Relaxed structures: K2Ti2O5

In K2Ti2O5, every Ti atom was replaced by Zr, Sn or Hf. Each began in the structure of K2Ti2O5, and the atoms and the lattice relaxed within its symmetry.

K2Ti2O5 (C2/m), relaxed in r2SCAN (VASP):
{"group": "C2/m", "cell": {"a": 11.375, "b": 3.787, "c": 6.628, "beta": 99.75}, "sites": [["K", "4i", 0.0963, 0.5, 0.3493], ["O", "2a", 0, 0, 0], ["O", "4i", 0.1259, 0, 0.6433], ["O", "4i", 0.1774, 0.5, 0.9854], ["Ti", "4i", 0.1477, 0, 0.9064]]}

K2Ti2O5 (C2/m), relaxed in PBEsol (GPAW):
{"group": "C2/m", "cell": {"a": 11.374, "b": 3.774, "c": 6.569, "beta": 99.88}, "sites": [["K", "4i", 0.0969, 0.5, 0.3491], ["O", "2a", 0, 0, 0], ["O", "4i", 0.1256, 0, 0.641], ["O", "4i", 0.1772, 0.5, 0.9869], ["Ti", "4i", 0.1477, 0, 0.9062]]}

K2Ti2O5 (C2/m), relaxed in TPSS (VASP):
{"group": "C2/m", "cell": {"a": 11.492, "b": 3.807, "c": 6.715, "beta": 99.73}, "sites": [["K", "4i", 0.0978, 0.5, 0.3505], ["O", "2a", 0, 0, 0], ["O", "4i", 0.1259, 0, 0.6447], ["O", "4i", 0.1778, 0.5, 0.9871], ["Ti", "4i", 0.1476, 0, 0.9077]]}

K2Ti2O5 (C2/m), relaxed in SCAN+rVV10 (VASP):
{"group": "C2/m", "cell": {"a": 11.308, "b": 3.782, "c": 6.562, "beta": 99.76}, "sites": [["K", "4i", 0.0959, 0.5, 0.3485], ["O", "2a", 0, 0, 0], ["O", "4i", 0.1268, 0, 0.64], ["O", "4i", 0.1771, 0.5, 0.9832], ["Ti", "4i", 0.148, 0, 0.9052]]}

K2Zr2O5 (C2/m), unstable to distortion according to a learned potential, relaxed in PBEsol (GPAW):
{"group": "C2/m", "cell": {"a": 12.373, "b": 3.95, "c": 6.698, "beta": 98.51}, "sites": [["K", "4i", 0.1102, 0.5, 0.3685], ["O", "2a", 0, 0, 0], ["O", "4i", 0.1315, 0, 0.6232], ["O", "4i", 0.18, 0.5, 0.996], ["Zr", "4i", 0.1463, 0, 0.903]]}

K2Zr2O5 (C2/m), unstable to distortion according to a learned potential, relaxed in TPSS (VASP):
{"group": "C2/m", "cell": {"a": 12.513, "b": 3.994, "c": 6.885, "beta": 97.72}, "sites": [["K", "4i", 0.1156, 0.5, 0.3762], ["O", "2a", 0, 0, 0], ["O", "4i", 0.1347, 0, 0.629], ["O", "4i", 0.1807, 0.5, 0.9954], ["Zr", "4i", 0.1464, 0, 0.9046]]}

K2Sn2O5 (C2/m), unstable to distortion according to a learned potential, relaxed in PBEsol (GPAW):
{"group": "C2/m", "cell": {"a": 11.859, "b": 3.892, "c": 7.001, "beta": 97.57}, "sites": [["K", "4i", 0.1176, 0.5, 0.3781], ["O", "2a", 0, 0, 0], ["O", "4i", 0.1381, 0, 0.6223], ["O", "4i", 0.1797, 0.5, 0.9982], ["Sn", "4i", 0.1458, 0, 0.8953]]}

K2Sn2O5 (C2/m), unstable to distortion according to a learned potential, relaxed in TPSS (VASP):
{"group": "C2/m", "cell": {"a": 11.959, "b": 3.943, "c": 7.144, "beta": 97.27}, "sites": [["K", "4i", 0.1187, 0.5, 0.3819], ["O", "2a", 0, 0, 0], ["O", "4i", 0.1386, 0, 0.6275], ["O", "4i", 0.1803, 0.5, 0.9955], ["Sn", "4i", 0.1463, 0, 0.8968]]}

K2Hf2O5 (C2/m), unstable to distortion according to a learned potential, relaxed in PBEsol (GPAW):
{"group": "C2/m", "cell": {"a": 12.289, "b": 3.939, "c": 6.767, "beta": 97.99}, "sites": [["Hf", "4i", 0.1469, 0, 0.9044], ["K", "4i", 0.1139, 0.5, 0.3751], ["O", "2a", 0, 0, 0], ["O", "4i", 0.1339, 0, 0.6246], ["O", "4i", 0.1802, 0.5, 0.9942]]}

K2Hf2O5 (C2/m), unstable to distortion according to a learned potential, relaxed in TPSS (VASP):
{"group": "C2/m", "cell": {"a": 12.342, "b": 3.959, "c": 6.91, "beta": 97.52}, "sites": [["Hf", "4i", 0.1469, 0, 0.9065], ["K", "4i", 0.116, 0.5, 0.38], ["O", "2a", 0, 0, 0], ["O", "4i", 0.135, 0, 0.6331], ["O", "4i", 0.1808, 0.5, 0.9927]]}

K2Hf2O5 (C2/m), unstable to distortion according to a learned potential, relaxed in SCAN+rVV10 (VASP):
{"group": "C2/m", "cell": {"a": 12.196, "b": 3.901, "c": 6.698, "beta": 98.53}, "sites": [["Hf", "4i", 0.1461, 0, 0.9039], ["K", "4i", 0.1039, 0.5, 0.3649], ["O", "2a", 0, 0, 0], ["O", "4i", 0.128, 0, 0.625], ["O", "4i", 0.1798, 0.5, 0.9942]]}

K2Zr2O5 (C2/m), held on the lattice of K2Ti2O5, relaxed in r2SCAN (VASP):
{"group": "C2/m", "cell": {"a": 11.375, "b": 3.787, "c": 6.628, "beta": 99.75}, "sites": [["K", "4i", 0.1012, 0.5, 0.3456], ["O", "2a", 0, 0, 0], ["O", "4i", 0.1331, 0, 0.5937], ["O", "4i", 0.1739, 0.5, 0.988], ["Zr", "4i", 0.1459, 0, 0.8782]]}

K2Zr2O5 (C2/m), held on the lattice of K2Ti2O5, relaxed in PBEsol (GPAW):
{"group": "C2/m", "cell": {"a": 11.375, "b": 3.774, "c": 6.569, "beta": 99.87}, "sites": [["K", "4i", 0.1028, 0.5, 0.348], ["O", "2a", 0, 0, 0], ["O", "4i", 0.1323, 0, 0.5955], ["O", "4i", 0.174, 0.5, 0.9902], ["Zr", "4i", 0.1459, 0, 0.8803]]}

K2Zr2O5 (C2/m), held on the lattice of K2Ti2O5, relaxed in TPSS (VASP):
{"group": "C2/m", "cell": {"a": 11.488, "b": 3.808, "c": 6.714, "beta": 99.71}, "sites": [["K", "4i", 0.1041, 0.5, 0.3512], ["O", "2a", 0, 0, 0], ["O", "4i", 0.1321, 0, 0.5991], ["O", "4i", 0.1742, 0.5, 0.9912], ["Zr", "4i", 0.1457, 0, 0.8815]]}
